Tetragonal RbCdCl2Br from first principles

This crystal was built from CsCdCl2Br (P4/mmm) by replacing Cs by Rb.

Method
The geometry is from HSE06 (VASP, 450 eV cutoff) under symmetry constraints. Single-point runs followed with G0W0@HSE06 (VASP). Values from r2SCAN (VASP) follow a separate relaxation.

Computing times, on virtual CPUs of a shared Intel Xeon server
Method | k-points | One run
HSE06 (VASP) | 3×3×3 | not given
r2SCAN (VASP) | 5×5×5 | not given
r2SCAN+SOC (VASP) | 5×5×5 | not given
TASK (GPAW) | 5×5×5 | 1.9 min on 2 CPUs
CAM-B3LYP (VASP) | 3×3×3 | not given
G0W0@HSE06 (VASP) | 2×2×2 | not given
evGW@r2SCAN (VASP) | 2×2×2 | not given
One run is the wall time to compute the 5-atom cell from scratch, at fixed geometry with those k-points, plus any analysis of its bands, orbitals and charges, which differs between methods. Semilocal runs correct the energies, forces and stresses of HSE06 (VASP) and CAM-B3LYP (VASP) for a coarse k-mesh, and a single run's time leaves them out.

A machine-learned potential finds that this structure, once disturbed, distorts and gains at least 14 meV per atom. The G0W0@HSE06 gap is rough, as its basis and k-mesh aren't fully converged. The formation energy's elemental references include the Br2 molecule. The HSE06 k-mesh is coarse, which can put its gap about 0.05 eV off.

Structure
The crystal is tetragonal (P4/mmm). Its primitive cell in fractional coordinates:
a, b, c = 5.244, 5.244, 5.545 Å; α, β, γ = 90°, 90°, 90°
Cl 0 0.5 0.5
Cl 0.5 0 0.5
Br 0.5 0.5 0
Cd 0.5 0.5 0.5
Rb 0 0 0

Properties
Property | HSE06 | G0W0@HSE06 | r2SCAN
Band gap (eV) | 2.62 | 3.80 | 2.06
Formation energy (eV/atom) | −1.499 | n/a | −1.657
Volume per atom (Å³) | 30.50 | n/a | 30.03
Bulk modulus (GPa) | 31 | n/a | 34
Harmonic-mean electron mass (m_e) | n/a | n/a | 0.244

In HSE06 the gap is indirect; the conduction edge is mainly Cd s. evGW@r2SCAN tends to overestimate gaps. The self-consistent evGW@r2SCAN in the program VASP gives a band gap of 4.20 eV. CAM-B3LYP typically makes a semiconductor's gap 2.5 eV too wide. The hybrid CAM-B3LYP in the program VASP disagrees on the band gap, giving 5.37 eV. Local-orbital BLYP in the program SIESTA disagrees on the volume per atom, giving 33.22 Å³.

Stability
At 0 K, PBEsol in the program VASP finds a vibration that is very soft or unstable.